Relaxed structures: InGa3O6

The amount of Pb in InGa3O6 was varied, by putting it in place of one Ga atom (site 2 of 3) in cells of 30 and 20 atoms. In each cell the atoms and the lattice relaxed.

Pb substituting for Ga (site 2 of 3) in InGa3O6 (Cm), 11.1% Pb, spin-polarized, relaxed in PBE (VASP):
30
Lattice="-3.1573 -1.4122 5.9973 -1.6575 -5.0118 -5.9663 4.8545 -6.4533 0.1309" pbc="T T T"
O -0.135 -5.466 -4.42
Ga 1.573 -9.891 -4.115
O 1.562 -7.849 -3.42
O 3.155 -9.96 -2.829
O 0.032 -10.088 -2.559
In 3.207 -7.933 -1.884
In 0.013 -8.013 -1.806
O -3.307 -5.93 -1.495
O 0.23 -5.933 -1.443
Ga 0.026 -11.358 -1.149
Pb -1.522 -4.715 -1.087
Ga 1.732 -4.924 -1.023
O -0.103 -2.113 -0.555
O 1.668 -8.499 -0.458
O -1.602 -8.24 -0.438
O -0.008 -10.921 0.667
O 1.615 -4.615 0.818
O -1.607 -4.713 1.081
Ga -0.033 -1.506 1.239
Ga 1.652 -7.888 1.322
Ga -1.621 -7.782 1.358
O 3.25 -6.911 1.616
O 0.055 -6.926 1.687
Ga -3.385 -4.862 1.734
Ga 0.06 -4.97 2.129
O 1.678 -9.317 2.613
O 0.048 -2.881 2.573
O -1.324 -5.072 3.616
In -1.583 -3.016 4.132
O 0.12 -7.321 4.654

Pb substituting for Ga (site 2 of 3) in InGa3O6 (Cm), 16.7% Pb, spin-polarized, relaxed in PBE (VASP):
20
Lattice="6.4786 -0.0214 0.0973 -1.6412 6.4357 -0.1773 3.3338 -1.4968 6.2079" pbc="T T T"
O -0.058 1.87 0.581
O 3.203 1.709 1.073
Ga 4.809 4.888 1.179
Ga 1.597 4.993 1.158
O -0.074 5.911 1.373
O 3.235 5.917 1.472
Ga 1.444 1.51 1.735
Ga 4.861 1.442 2.052
O 4.861 3.54 2.542
O 1.647 3.564 2.468
O 6.526 1.44 3.184
O 3.547 1.302 3.604
In 6.51 3.495 4.083
In 3.274 3.344 4.152
O 8.322 -0.905 4.676
O 4.935 -1.022 4.757
Ga 3.414 0.023 4.955
Pb 6.623 0.344 5.119
O 4.978 2.986 5.548
O 8.059 2.824 5.567
